Hf2Co3Ga (R-3m)

This crystal was modelled from Sc2Co3Ga (R-3m) by replacing Sc by Hf.

How was it computed?
r2SCAN: meta-GGA DFT (VASP), gave the structure
PBEsol: plane-wave DFT (GPAW), relaxed for itself
MACE-MPA-0: machine-learned potential, relaxed for itself

Computing times, on virtual CPUs of a shared Intel Xeon server
Method | k-points | One run
r2SCAN (VASP) | 9×9×9 | not given
r2SCAN (GPAW) | 9×9×9 | 2.4 min on 8 CPUs
PBEsol (GPAW) | 9×9×9 | 2.7 min on 2 CPUs
MACE-MPA-0 | n/a | under 1 s on 1 CPU
One run is the wall time to compute the 6-atom cell from scratch, at fixed geometry with those k-points, plus any analysis of its bands, orbitals and charges, which differs between methods.

The properties listed below are for a state with no moment on Co. The density of states is a broadened average over interpolated bands, and can be 20% or more from the value at the Fermi level itself.

Where are the atoms?
data_Hf2Co3Ga
_symmetry_space_group_name_H-M 'R-3m'
_symmetry_Int_Tables_number 166
_cell_length_a 4.995
_cell_length_b 4.995
_cell_length_c 11.476
_cell_angle_alpha 90
_cell_angle_beta 90
_cell_angle_gamma 120
loop_
_atom_site_label
_atom_site_fract_x
_atom_site_fract_y
_atom_site_fract_z
Hf1 0 0 0.3741
Co1 0 0.5 0.5
Ga1 0 0 0

What does the calculation predict?
Formation energy (eV/atom): r2SCAN gives −0.348, PBEsol gives −0.470, MACE-MPA-0 gives −0.449
Volume per atom (Å³): r2SCAN gives 13.77, PBEsol gives 13.75, MACE-MPA-0 gives 14.05
Bulk modulus (GPa): MACE-MPA-0 gives 177
Density of states at E_F (states/eV per atom): r2SCAN gives 0.77, PBEsol gives 0.86

It has no band gap in r2SCAN, and the states at the Fermi level are mainly Co d.

What is known of its stability?
At 0 K, MACE-MPA-0 finds no imaginary vibration in a supercell of 48 atoms.